Relaxed structures: CaLa2PtAl3Ge2

In CaLa2PtAl3Ge2, every Pt atom was replaced by Cu, Ag or Au. Each began in the structure of CaLa2PtAl3Ge2, and the atoms and the lattice relaxed within its symmetry.

CaLa2PtAl3Ge2 (Amm2), relaxed in PBEsol (our DFT code):
{"group": "Amm2", "cell": {"a": 4.324, "b": 12.322, "c": 7.188}, "sites": [["Al", "2b", 0.5, 0, 0.359], ["Al", "4e", 0.5, 0.1131, 0.6994], ["Ca", "2a", 0, 0, 0.0005], ["Ge", "4e", 0.5, 0.1628, 0.0866], ["La", "4d", 0, 0.209, 0.3778], ["Pt", "2a", 0, 0, 0.5919]]}

CaLa2PtAl3Ge2 (Amm2), relaxed in AM05 (VASP):
{"group": "Amm2", "cell": {"a": 4.327, "b": 12.302, "c": 7.183}, "sites": [["Al", "2b", 0.5, 0, 0.3593], ["Al", "4e", 0.5, 0.1133, 0.6991], ["Ca", "2a", 0, 0, 0.0008], ["Ge", "4e", 0.5, 0.1631, 0.0866], ["La", "4d", 0, 0.2089, 0.3777], ["Pt", "2a", 0, 0, 0.5919]]}

CaLa2PtAl3Ge2 (Amm2), relaxed in MS-PBEl (VASP):
{"group": "Amm2", "cell": {"a": 4.341, "b": 12.489, "c": 7.278}, "sites": [["Al", "2b", 0.5, 0, 0.3613], ["Al", "4e", 0.5, 0.1125, 0.6979], ["Ca", "2a", 0, 0, 0.9994], ["Ge", "4e", 0.5, 0.1629, 0.0876], ["La", "4d", 0, 0.2085, 0.3791], ["Pt", "2a", 0, 0, 0.5889]]}

CaLa2PtAl3Ge2 (Amm2), relaxed in r2SCAN+SOC (our DFT code):
{"group": "Amm2", "cell": {"a": 4.356, "b": 12.462, "c": 7.279}, "sites": [["Al", "2b", 0.5, 0, 0.3623], ["Al", "4e", 0.5, 0.1109, 0.6972], ["Ca", "2a", 0, 0, 0.9995], ["Ge", "4e", 0.5, 0.1626, 0.0872], ["La", "4d", 0, 0.2092, 0.3778], ["Pt", "2a", 0, 0, 0.5925]]}

CaLa2PtAl3Ge2 (Amm2), relaxed in HSE06 (our DFT code):
{"group": "Amm2", "cell": {"a": 4.356, "b": 12.38, "c": 7.276}, "sites": [["Al", "2b", 0.5, 0, 0.3611], ["Al", "4e", 0.5, 0.113, 0.6972], ["Ca", "2a", 0, 0, 0], ["Ge", "4e", 0.5, 0.1637, 0.0876], ["La", "4d", 0, 0.2092, 0.3777], ["Pt", "2a", 0, 0, 0.5929]]}

CaLa2PtAl3Ge2 (Amm2), relaxed in rev-vdW-DF2 (CP2K):
{"group": "Amm2", "cell": {"a": 4.373, "b": 12.514, "c": 7.331}, "sites": [["Al", "2b", 0.5, 0, 0.3618], ["Al", "4e", 0.5, 0.1119, 0.6975], ["Ca", "2a", 0, 0, 0.9983], ["Ge", "4e", 0.5, 0.1622, 0.0869], ["La", "4d", 0, 0.2083, 0.3784], ["Pt", "2a", 0, 0, 0.5933]]}

CaLa2CuAl3Ge2 (Amm2), relaxed in PBEsol (our DFT code):
{"group": "Amm2", "cell": {"a": 4.331, "b": 12.292, "c": 7.189}, "sites": [["Al", "2b", 0.5, 0, 0.3601], ["Al", "4e", 0.5, 0.1144, 0.6989], ["Ca", "2a", 0, 0, 0.9926], ["Cu", "2a", 0, 0, 0.5955], ["Ge", "4e", 0.5, 0.1637, 0.085], ["La", "4d", 0, 0.2041, 0.3814]]}

CaLa2CuAl3Ge2 (Amm2), relaxed in AM05 (VASP):
{"group": "Amm2", "cell": {"a": 4.339, "b": 12.271, "c": 7.185}, "sites": [["Al", "2b", 0.5, 0, 0.36], ["Al", "4e", 0.5, 0.1149, 0.6989], ["Ca", "2a", 0, 0, 0.9932], ["Cu", "2a", 0, 0, 0.5959], ["Ge", "4e", 0.5, 0.1641, 0.0849], ["La", "4d", 0, 0.2042, 0.381]]}

CaLa2CuAl3Ge2 (Amm2), relaxed in r2SCAN+SOC (our DFT code):
{"group": "Amm2", "cell": {"a": 4.366, "b": 12.444, "c": 7.275}, "sites": [["Al", "2b", 0.5, 0, 0.3621], ["Al", "4e", 0.5, 0.1123, 0.6976], ["Ca", "2a", 0, 0, 0.9919], ["Cu", "2a", 0, 0, 0.5963], ["Ge", "4e", 0.5, 0.1635, 0.0852], ["La", "4d", 0, 0.204, 0.3815]]}

CaLa2CuAl3Ge2 (Amm2), relaxed in HSE06 (our DFT code):
{"group": "Amm2", "cell": {"a": 4.392, "b": 12.352, "c": 7.303}, "sites": [["Al", "2b", 0.5, 0, 0.3613], ["Al", "4e", 0.5, 0.1155, 0.6967], ["Ca", "2a", 0, 0, 0.9928], ["Cu", "2a", 0, 0, 0.5996], ["Ge", "4e", 0.5, 0.165, 0.0855], ["La", "4d", 0, 0.2039, 0.3804]]}

CaLa2AgAl3Ge2 (Amm2), relaxed in PBEsol (our DFT code):
{"group": "Amm2", "cell": {"a": 4.431, "b": 12.31, "c": 7.251}, "sites": [["Ag", "2a", 0, 0, 0.6059], ["Al", "2b", 0.5, 0, 0.3566], ["Al", "4e", 0.5, 0.1201, 0.6969], ["Ca", "2a", 0, 0, 0.0068], ["Ge", "4e", 0.5, 0.1647, 0.0832], ["La", "4d", 0, 0.2084, 0.3747]]}

CaLa2AgAl3Ge2 (Amm2), relaxed in AM05 (VASP):
{"group": "Amm2", "cell": {"a": 4.436, "b": 12.298, "c": 7.244}, "sites": [["Ag", "2a", 0, 0, 0.6058], ["Al", "2b", 0.5, 0, 0.3568], ["Al", "4e", 0.5, 0.1202, 0.6969], ["Ca", "2a", 0, 0, 0.0074], ["Ge", "4e", 0.5, 0.1649, 0.0831], ["La", "4d", 0, 0.2084, 0.3745]]}

CaLa2AgAl3Ge2 (Amm2), relaxed in MS-PBEl (VASP):
{"group": "Amm2", "cell": {"a": 4.475, "b": 12.448, "c": 7.353}, "sites": [["Ag", "2a", 0, 0, 0.6061], ["Al", "2b", 0.5, 0, 0.3608], ["Al", "4e", 0.5, 0.1203, 0.6952], ["Ca", "2a", 0, 0, 0.0095], ["Ge", "4e", 0.5, 0.1674, 0.0821], ["La", "4d", 0, 0.208, 0.374]]}

CaLa2AgAl3Ge2 (Amm2), relaxed in r2SCAN+SOC (our DFT code):
{"group": "Amm2", "cell": {"a": 4.476, "b": 12.378, "c": 7.386}, "sites": [["Ag", "2a", 0, 0, 0.61], ["Al", "2b", 0.5, 0, 0.3589], ["Al", "4e", 0.5, 0.1194, 0.6928], ["Ca", "2a", 0, 0, 0.0055], ["Ge", "4e", 0.5, 0.1654, 0.0848], ["La", "4d", 0, 0.2083, 0.3747]]}

CaLa2AgAl3Ge2 (Amm2), relaxed in HSE06 (our DFT code):
{"group": "Amm2", "cell": {"a": 4.482, "b": 12.381, "c": 7.371}, "sites": [["Ag", "2a", 0, 0, 0.609], ["Al", "2b", 0.5, 0, 0.3595], ["Al", "4e", 0.5, 0.1222, 0.6927], ["Ca", "2a", 0, 0, 0.0067], ["Ge", "4e", 0.5, 0.1654, 0.0844], ["La", "4d", 0, 0.2082, 0.3748]]}

CaLa2AgAl3Ge2 (Amm2), relaxed in rev-vdW-DF2 (CP2K):
{"group": "Amm2", "cell": {"a": 4.498, "b": 12.425, "c": 7.44}, "sites": [["Ag", "2a", 0, 0, 0.613], ["Al", "2b", 0.5, 0, 0.3584], ["Al", "4e", 0.5, 0.1209, 0.6939], ["Ca", "2a", 0, 0, 0.0055], ["Ge", "4e", 0.5, 0.1646, 0.0826], ["La", "4d", 0, 0.2069, 0.3745]]}

CaLa2AuAl3Ge2 (Amm2), relaxed in PBEsol (our DFT code):
{"group": "Amm2", "cell": {"a": 4.391, "b": 12.272, "c": 7.294}, "sites": [["Al", "2b", 0.5, 0, 0.3588], ["Al", "4e", 0.5, 0.1195, 0.6945], ["Au", "2a", 0, 0, 0.6083], ["Ca", "2a", 0, 0, 0.0064], ["Ge", "4e", 0.5, 0.1651, 0.084], ["La", "4d", 0, 0.2085, 0.3744]]}

CaLa2AuAl3Ge2 (Amm2), relaxed in AM05 (VASP):
{"group": "Amm2", "cell": {"a": 4.393, "b": 12.262, "c": 7.283}, "sites": [["Al", "2b", 0.5, 0, 0.3589], ["Al", "4e", 0.5, 0.1194, 0.6946], ["Au", "2a", 0, 0, 0.608], ["Ca", "2a", 0, 0, 0.0068], ["Ge", "4e", 0.5, 0.1653, 0.0837], ["La", "4d", 0, 0.2084, 0.3742]]}

CaLa2AuAl3Ge2 (Amm2), relaxed in r2SCAN+SOC (our DFT code):
{"group": "Amm2", "cell": {"a": 4.416, "b": 12.254, "c": 7.509}, "sites": [["Al", "2b", 0.5, 0, 0.3613], ["Al", "4e", 0.5, 0.1183, 0.6865], ["Au", "2a", 0, 0, 0.6146], ["Ca", "2a", 0, 0, 0.0034], ["Ge", "4e", 0.5, 0.1664, 0.0885], ["La", "4d", 0, 0.2091, 0.3748]]}

CaLa2AuAl3Ge2 (Amm2), relaxed in HSE06 (our DFT code):
{"group": "Amm2", "cell": {"a": 4.427, "b": 12.301, "c": 7.441}, "sites": [["Al", "2b", 0.5, 0, 0.3615], ["Al", "4e", 0.5, 0.12, 0.6899], ["Au", "2a", 0, 0, 0.612], ["Ca", "2a", 0, 0, 0.0053], ["Ge", "4e", 0.5, 0.1663, 0.0859], ["La", "4d", 0, 0.2085, 0.3743]]}
